Relaxed structures: Zr2InC

In Zr2InC, one C atom in 8 was replaced by B, N or Cl. All runs used one cell of 32 atoms, in which the atoms and the lattice relaxed.

B substituting for C in Zr2InC (P63/mmc), 1 in 8, relaxed in PBEsol (VASP):
{"group": "P-3m1", "cell": {"a": 6.681, "c": 14.979}, "sites": [["B", "1b", 0, 0, 0.5], ["C", "1a", 0, 0, 0], ["C", "3e", 0, 0.5, 0], ["C", "3f", 0, 0.5, 0.5], ["In", "2d", "1/3", "2/3", 0.2482], ["In", "6i", 0.1675, 0.3349, 0.7502], ["Zr", "2d", "1/3", "2/3", 0.5819], ["Zr", "2d", "1/3", "2/3", 0.9181], ["Zr", "6i", 0.1665, 0.333, 0.0821], ["Zr", "6i", 0.1697, 0.3395, 0.4165]]}

N substituting for C in Zr2InC (P63/mmc), 1 in 8, relaxed in PBEsol (VASP):
{"group": "P-3m1", "cell": {"a": 6.654, "c": 14.874}, "sites": [["C", "1a", 0, 0, 0], ["C", "3e", 0, 0.5, 0], ["C", "3f", 0, 0.5, 0.5], ["In", "2d", "1/3", "2/3", 0.2512], ["In", "6i", 0.166, 0.3319, 0.7498], ["N", "1b", 0, 0, 0.5], ["Zr", "2d", "1/3", "2/3", 0.5831], ["Zr", "2d", "1/3", "2/3", 0.9171], ["Zr", "6i", 0.1659, 0.3319, 0.4181], ["Zr", "6i", 0.1667, 0.3335, 0.0828]]}

Cl substituting for C in Zr2InC (P63/mmc), 1 in 8, relaxed in PBEsol (VASP):
{"group": "P-3m1", "cell": {"a": 6.709, "c": 14.902}, "sites": [["C", "1a", 0, 0, 0], ["C", "3e", 0, 0.5, 0], ["C", "3f", 0, 0.5, 0.5], ["Cl", "1b", 0, 0, 0.5], ["In", "2d", "1/3", "2/3", 0.2452], ["In", "6i", 0.1669, 0.3339, 0.7511], ["Zr", "2d", "1/3", "2/3", 0.5842], ["Zr", "2d", "1/3", "2/3", 0.9179], ["Zr", "6i", 0.1663, 0.3327, 0.0823], ["Zr", "6i", 0.1777, 0.3554, 0.412]]}
